Relaxed structures: VFeRhPt

A uniaxial stress strained VFeRhPt along [001]. Positive strain is tensile. Indices refer to the conventional cell of the ordered crystal (Pmmm). On the tetragonal axes of the simpler crystal in which V and Fe aren't told apart, [001] is of the type <100>. The atoms and the rest of the lattice relaxed, so that the only stress is the imposed one.

VFeRhPt (Pmmm), spin-polarized, relaxed in r2SCAN (doubtful):
{"group": "Pmmm", "cell": {"a": 3.693, "b": 3.814, "c": 3.883}, "sites": [["Fe", "1g", 0, 0.5, 0.5], ["Pt", "1d", 0.5, 0, 0.5], ["Rh", "1f", 0.5, 0.5, 0], ["V", "1a", 0, 0, 0]]}

VFeRhPt (Pmmm), -0.5% uniaxial strain along [001], spin-polarized, relaxed in r2SCAN (doubtful):
{"group": "Pmmm", "cell": {"a": 3.698, "b": 3.821, "c": 3.863}, "sites": [["Fe", "1g", 0, 0.5, 0.5], ["Pt", "1d", 0.5, 0, 0.5], ["Rh", "1f", 0.5, 0.5, 0], ["V", "1a", 0, 0, 0]]}

VFeRhPt (Pmmm), -0.5% uniaxial strain along [001], spin-polarized, relaxed in PBEsol (doubtful):
{"group": "Pmmm", "cell": {"a": 3.69, "b": 3.751, "c": 3.789}, "sites": [["Fe", "1g", 0, 0.5, 0.5], ["Pt", "1d", 0.5, 0, 0.5], ["Rh", "1f", 0.5, 0.5, 0], ["V", "1a", 0, 0, 0]]}

VFeRhPt (Pmmm), +0.5% uniaxial strain along [001], spin-polarized, relaxed in r2SCAN (doubtful):
{"group": "Pmmm", "cell": {"a": 3.689, "b": 3.806, "c": 3.902}, "sites": [["Fe", "1g", 0, 0.5, 0.5], ["Pt", "1d", 0.5, 0, 0.5], ["Rh", "1f", 0.5, 0.5, 0], ["V", "1a", 0, 0, 0]]}

VFeRhPt (Pmmm), +0.5% uniaxial strain along [001], spin-polarized, relaxed in PBEsol (doubtful):
{"group": "Pmmm", "cell": {"a": 3.682, "b": 3.736, "c": 3.827}, "sites": [["Fe", "1g", 0, 0.5, 0.5], ["Pt", "1d", 0.5, 0, 0.5], ["Rh", "1f", 0.5, 0.5, 0], ["V", "1a", 0, 0, 0]]}

VFeRhPt (Pmmm), +1% uniaxial strain along [001], spin-polarized, relaxed in r2SCAN (doubtful):
{"group": "Pmmm", "cell": {"a": 3.684, "b": 3.799, "c": 3.921}, "sites": [["Fe", "1g", 0, 0.5, 0.5], ["Pt", "1d", 0.5, 0, 0.5], ["Rh", "1f", 0.5, 0.5, 0], ["V", "1a", 0, 0, 0]]}

VFeRhPt (Pmmm), +1% uniaxial strain along [001], spin-polarized, relaxed in PBEsol (doubtful):
{"group": "Pmmm", "cell": {"a": 3.678, "b": 3.729, "c": 3.846}, "sites": [["Fe", "1g", 0, 0.5, 0.5], ["Pt", "1d", 0.5, 0, 0.5], ["Rh", "1f", 0.5, 0.5, 0], ["V", "1a", 0, 0, 0]]}

VFeRhPt (Pmmm), +1% uniaxial strain along [001], other dimensions held, spin-polarized, relaxed in r2SCAN (doubtful):
{"group": "Pmmm", "cell": {"a": 3.693, "b": 3.814, "c": 3.921}, "sites": [["Fe", "1g", 0, 0.5, 0.5], ["Pt", "1d", 0.5, 0, 0.5], ["Rh", "1f", 0.5, 0.5, 0], ["V", "1a", 0, 0, 0]]}

VFeRhPt (Pmmm), +1% uniaxial strain along [001], other dimensions held, spin-polarized, relaxed in PBEsol (doubtful):
{"group": "Pmmm", "cell": {"a": 3.686, "b": 3.743, "c": 3.846}, "sites": [["Fe", "1g", 0, 0.5, 0.5], ["Pt", "1d", 0.5, 0, 0.5], ["Rh", "1f", 0.5, 0.5, 0], ["V", "1a", 0, 0, 0]]}
